Relaxed structures: BeSiSb2

The Be and Si atoms of BeSiSb2 were arranged in different patterns on the sites that they share. All patterns used one cell of 16 atoms with 8 of these sites, and the atoms and the lattice relaxed.

BeSiSb2 (Fdd2), relaxed in r2SCAN (VASP):
{"group": "Fdd2", "cell": {"a": 8.237, "b": 8.244, "c": 11.634}, "sites": [["Be", "8a", 0, 0, 0.2499], ["Sb", "16b", 0.0107, 0.2606, 0.625], ["Si", "8a", 0, 0, 0.75]]}

BeSiSb2 (Fdd2), relaxed in PBEsol (VASP):
{"group": "Fdd2", "cell": {"a": 8.189, "b": 8.198, "c": 11.57}, "sites": [["Be", "8a", 0, 0, 0.2499], ["Sb", "16b", 0.012, 0.2618, 0.625], ["Si", "8a", 0, 0, 0.7501]]}

BeSiSb2 (Fdd2), relaxed in TM (VASP):
{"group": "Fdd2", "cell": {"a": 8.161, "b": 8.169, "c": 11.521}, "sites": [["Be", "8a", 0, 0, 0.2499], ["Sb", "16b", 0.0119, 0.2617, 0.625], ["Si", "8a", 0, 0, 0.75]]}

BeSiSb2 (Pmm2), relaxed in r2SCAN (VASP):
{"group": "Pmm2", "cell": {"a": 4.125, "b": 4.128, "c": 5.791}, "sites": [["Be", "1d", 0.5, 0.5, 0.5], ["Sb", "1b", 0, 0.5, 0.2739], ["Sb", "1c", 0.5, 0, 0.726], ["Si", "1a", 0, 0, 0]]}

BeSiSb2 (Pmm2), relaxed in PBEsol (VASP):
{"group": "Pmm2", "cell": {"a": 4.103, "b": 4.11, "c": 5.75}, "sites": [["Be", "1d", 0.5, 0.5, 0.5003], ["Sb", "1b", 0, 0.5, 0.2765], ["Sb", "1c", 0.5, 0, 0.7231], ["Si", "1a", 0, 0, 0.0001]]}

BeSiSb2 (Pmm2), relaxed in TM (VASP):
{"group": "Pmm2", "cell": {"a": 4.086, "b": 4.09, "c": 5.737}, "sites": [["Be", "1d", 0.5, 0.5, 0.5001], ["Sb", "1b", 0, 0.5, 0.2762], ["Sb", "1c", 0.5, 0, 0.7236], ["Si", "1a", 0, 0, 0.0001]]}

BeSiSb2 (Aem2), relaxed in PBEsol (VASP):
{"group": "Aem2", "cell": {"a": 8.205, "b": 8.211, "c": 11.544}, "sites": [["Be", "4a", 0, 0, 0.0084], ["Be", "4c", 0.2419, 0.25, 0.2495], ["Sb", "4c", 0.011, 0.25, 0.1175], ["Sb", "4c", 0.4881, 0.25, 0.1324], ["Sb", "8d", 0.2323, 0.0121, 0.3749], ["Si", "4b", 0.5, 0, 0.4927], ["Si", "4c", 0.2407, 0.25, 0.7497]]}

BeSiSb2 (Aem2), relaxed in TM (VASP):
{"group": "Aem2", "cell": {"a": 8.179, "b": 8.178, "c": 11.495}, "sites": [["Be", "4a", 0, 0, 0.0085], ["Be", "4c", 0.2419, 0.25, 0.2495], ["Sb", "4c", 0.0107, 0.25, 0.1177], ["Sb", "4c", 0.488, 0.25, 0.1323], ["Sb", "8d", 0.2322, 0.012, 0.3749], ["Si", "4b", 0.5, 0, 0.4924], ["Si", "4c", 0.2414, 0.25, 0.7498]]}

BeSiSb2 (Amm2), relaxed in PBEsol (VASP):
{"group": "Amm2", "cell": {"a": 8.233, "b": 8.17, "c": 11.546}, "sites": [["Be", "4c", 0.2439, 0, 0.992], ["Be", "4d", 0, 0.2358, 0.757], ["Sb", "2a", 0, 0, 0.3589], ["Sb", "2a", 0, 0, 0.88], ["Sb", "2b", 0.5, 0, 0.3722], ["Sb", "2b", 0.5, 0, 0.893], ["Sb", "8f", 0.2328, 0.2314, 0.1254], ["Si", "4c", 0.2409, 0, 0.5057], ["Si", "4e", 0.5, 0.2344, 0.7425]]}

BeSiSb2 (Amm2), relaxed in TM (VASP):
{"group": "Amm2", "cell": {"a": 8.196, "b": 8.136, "c": 11.506}, "sites": [["Be", "4c", 0.2439, 0, 0.9922], ["Be", "4d", 0, 0.2359, 0.7571], ["Sb", "2a", 0, 0, 0.3593], ["Sb", "2a", 0, 0, 0.8799], ["Sb", "2b", 0.5, 0, 0.3716], ["Sb", "2b", 0.5, 0, 0.8931], ["Sb", "8f", 0.2328, 0.2314, 0.1254], ["Si", "4c", 0.2415, 0, 0.5057], ["Si", "4e", 0.5, 0.2339, 0.7423]]}
